Relaxed structures: Si7C5Ge2

Hydrostatic pressure was applied to Si7C5Ge2. The atoms and the lattice relaxed at each pressure.

Si7C5Ge2 (R3m), unstable to distortion according to a learned potential, relaxed in rVV10 (Quantum ESPRESSO):
{"group": "R3m", "cell": {"a": 3.072, "c": 72.01}, "sites": [["C", "3a", 0, 0, 0.161], ["C", "3a", 0, 0, 0.2672], ["C", "3a", 0, 0, 0.5651], ["C", "3a", 0, 0, 0.7139], ["C", "3a", 0, 0, 0.8631], ["Ge", "3a", 0, 0, 0.0028], ["Ge", "3a", 0, 0, 0.4502], ["Si", "3a", 0, 0, 0.0385], ["Si", "3a", 0, 0, 0.1875], ["Si", "3a", 0, 0, 0.2938], ["Si", "3a", 0, 0, 0.4853], ["Si", "3a", 0, 0, 0.5916], ["Si", "3a", 0, 0, 0.7406], ["Si", "3a", 0, 0, 0.8895]]}

Si7C5Ge2 (R3m), unstable to distortion according to a learned potential, relaxed in LDA (our DFT code):
{"group": "R3m", "cell": {"a": 3.006, "c": 68.554}, "sites": [["C", "3a", 0, 0, 0.1593], ["C", "3a", 0, 0, 0.2691], ["C", "3a", 0, 0, 0.5659], ["C", "3a", 0, 0, 0.7142], ["C", "3a", 0, 0, 0.8626], ["Ge", "3a", 0, 0, 0.0017], ["Ge", "3a", 0, 0, 0.4473], ["Si", "3a", 0, 0, 0.0384], ["Si", "3a", 0, 0, 0.1866], ["Si", "3a", 0, 0, 0.2966], ["Si", "3a", 0, 0, 0.4832], ["Si", "3a", 0, 0, 0.5932], ["Si", "3a", 0, 0, 0.7419], ["Si", "3a", 0, 0, 0.8899]]}

Si7C5Ge2 (R3m), at 1 GPa, relaxed in r2SCAN+rVV10 (our DFT code):
{"group": "R3m", "cell": {"a": 3.019, "c": 69.629}, "sites": [["C", "3a", 0, 0, 0.1374], ["C", "3a", 0, 0, 0.2854], ["C", "3a", 0, 0, 0.4346], ["C", "3a", 0, 0, 0.7318], ["C", "3a", 0, 0, 0.8403], ["Ge", "3a", 0, 0, 0.5518], ["Ge", "3a", 0, 0, 0.9972], ["Si", "3a", 0, 0, 0.1105], ["Si", "3a", 0, 0, 0.2581], ["Si", "3a", 0, 0, 0.4076], ["Si", "3a", 0, 0, 0.5162], ["Si", "3a", 0, 0, 0.7046], ["Si", "3a", 0, 0, 0.8133], ["Si", "3a", 0, 0, 0.9611]]}

Si7C5Ge2 (R3m), at 1 GPa, relaxed in rVV10 (Quantum ESPRESSO):
{"group": "R3m", "cell": {"a": 3.064, "c": 71.217}, "sites": [["C", "3a", 0, 0, 0.1604], ["C", "3a", 0, 0, 0.2676], ["C", "3a", 0, 0, 0.5652], ["C", "3a", 0, 0, 0.7142], ["C", "3a", 0, 0, 0.8629], ["Ge", "3a", 0, 0, 0.0027], ["Ge", "3a", 0, 0, 0.4492], ["Si", "3a", 0, 0, 0.0387], ["Si", "3a", 0, 0, 0.1871], ["Si", "3a", 0, 0, 0.2945], ["Si", "3a", 0, 0, 0.4846], ["Si", "3a", 0, 0, 0.592], ["Si", "3a", 0, 0, 0.7412], ["Si", "3a", 0, 0, 0.8895]]}

Si7C5Ge2 (R3m), at 1 GPa, relaxed in LDA (our DFT code):
{"group": "R3m", "cell": {"a": 3.0, "c": 68.272}, "sites": [["C", "3a", 0, 0, 0.1593], ["C", "3a", 0, 0, 0.2694], ["C", "3a", 0, 0, 0.5661], ["C", "3a", 0, 0, 0.7139], ["C", "3a", 0, 0, 0.8627], ["Ge", "3a", 0, 0, 0.0014], ["Ge", "3a", 0, 0, 0.4471], ["Si", "3a", 0, 0, 0.0382], ["Si", "3a", 0, 0, 0.1867], ["Si", "3a", 0, 0, 0.2969], ["Si", "3a", 0, 0, 0.4832], ["Si", "3a", 0, 0, 0.5934], ["Si", "3a", 0, 0, 0.7417], ["Si", "3a", 0, 0, 0.89]]}

Si7C5Ge2 (R3m), at 2 GPa, relaxed in r2SCAN+rVV10 (our DFT code):
{"group": "R3m", "cell": {"a": 3.013, "c": 68.881}, "sites": [["C", "3a", 0, 0, 0.1377], ["C", "3a", 0, 0, 0.285], ["C", "3a", 0, 0, 0.4346], ["C", "3a", 0, 0, 0.7314], ["C", "3a", 0, 0, 0.8409], ["Ge", "3a", 0, 0, 0.5527], ["Ge", "3a", 0, 0, 0.9971], ["Si", "3a", 0, 0, 0.1105], ["Si", "3a", 0, 0, 0.2574], ["Si", "3a", 0, 0, 0.4073], ["Si", "3a", 0, 0, 0.517], ["Si", "3a", 0, 0, 0.704], ["Si", "3a", 0, 0, 0.8137], ["Si", "3a", 0, 0, 0.9608]]}

Si7C5Ge2 (R3m), at 2 GPa, relaxed in rVV10 (Quantum ESPRESSO):
{"group": "R3m", "cell": {"a": 3.056, "c": 70.751}, "sites": [["C", "3a", 0, 0, 0.1602], ["C", "3a", 0, 0, 0.2679], ["C", "3a", 0, 0, 0.5654], ["C", "3a", 0, 0, 0.7143], ["C", "3a", 0, 0, 0.8628], ["Ge", "3a", 0, 0, 0.0026], ["Ge", "3a", 0, 0, 0.4488], ["Si", "3a", 0, 0, 0.0387], ["Si", "3a", 0, 0, 0.187], ["Si", "3a", 0, 0, 0.2949], ["Si", "3a", 0, 0, 0.4843], ["Si", "3a", 0, 0, 0.5922], ["Si", "3a", 0, 0, 0.7414], ["Si", "3a", 0, 0, 0.8896]]}

Si7C5Ge2 (R3m), at 2 GPa, relaxed in LDA (our DFT code):
{"group": "R3m", "cell": {"a": 2.993, "c": 68.031}, "sites": [["C", "3a", 0, 0, 0.1374], ["C", "3a", 0, 0, 0.286], ["C", "3a", 0, 0, 0.4339], ["C", "3a", 0, 0, 0.7305], ["C", "3a", 0, 0, 0.8409], ["Ge", "3a", 0, 0, 0.5531], ["Ge", "3a", 0, 0, 0.9986], ["Si", "3a", 0, 0, 0.11], ["Si", "3a", 0, 0, 0.2582], ["Si", "3a", 0, 0, 0.4065], ["Si", "3a", 0, 0, 0.517], ["Si", "3a", 0, 0, 0.7029], ["Si", "3a", 0, 0, 0.8134], ["Si", "3a", 0, 0, 0.9618]]}

Si7C5Ge2 (R3m), at 4 GPa, relaxed in r2SCAN+rVV10 (our DFT code):
{"group": "R3m", "cell": {"a": 3.001, "c": 68.245}, "sites": [["C", "3a", 0, 0, 0.159], ["C", "3a", 0, 0, 0.2693], ["C", "3a", 0, 0, 0.5659], ["C", "3a", 0, 0, 0.7143], ["C", "3a", 0, 0, 0.8625], ["Ge", "3a", 0, 0, 0.002], ["Ge", "3a", 0, 0, 0.447], ["Si", "3a", 0, 0, 0.0385], ["Si", "3a", 0, 0, 0.1864], ["Si", "3a", 0, 0, 0.2969], ["Si", "3a", 0, 0, 0.4829], ["Si", "3a", 0, 0, 0.5933], ["Si", "3a", 0, 0, 0.7422], ["Si", "3a", 0, 0, 0.8899]]}

Si7C5Ge2 (R3m), at 4 GPa, relaxed in rVV10 (Quantum ESPRESSO):
{"group": "R3m", "cell": {"a": 3.041, "c": 69.878}, "sites": [["C", "3a", 0, 0, 0.1597], ["C", "3a", 0, 0, 0.2685], ["C", "3a", 0, 0, 0.5655], ["C", "3a", 0, 0, 0.7144], ["C", "3a", 0, 0, 0.8626], ["Ge", "3a", 0, 0, 0.0024], ["Ge", "3a", 0, 0, 0.448], ["Si", "3a", 0, 0, 0.0387], ["Si", "3a", 0, 0, 0.1868], ["Si", "3a", 0, 0, 0.2957], ["Si", "3a", 0, 0, 0.4837], ["Si", "3a", 0, 0, 0.5927], ["Si", "3a", 0, 0, 0.7418], ["Si", "3a", 0, 0, 0.8897]]}

Si7C5Ge2 (R3m), at 4 GPa, relaxed in LDA (our DFT code):
{"group": "R3m", "cell": {"a": 2.981, "c": 67.568}, "sites": [["C", "3a", 0, 0, 0.1588], ["C", "3a", 0, 0, 0.2698], ["C", "3a", 0, 0, 0.5661], ["C", "3a", 0, 0, 0.7142], ["C", "3a", 0, 0, 0.8625], ["Ge", "3a", 0, 0, 0.0015], ["Ge", "3a", 0, 0, 0.4465], ["Si", "3a", 0, 0, 0.0383], ["Si", "3a", 0, 0, 0.1864], ["Si", "3a", 0, 0, 0.2974], ["Si", "3a", 0, 0, 0.4826], ["Si", "3a", 0, 0, 0.5937], ["Si", "3a", 0, 0, 0.7421], ["Si", "3a", 0, 0, 0.89]]}
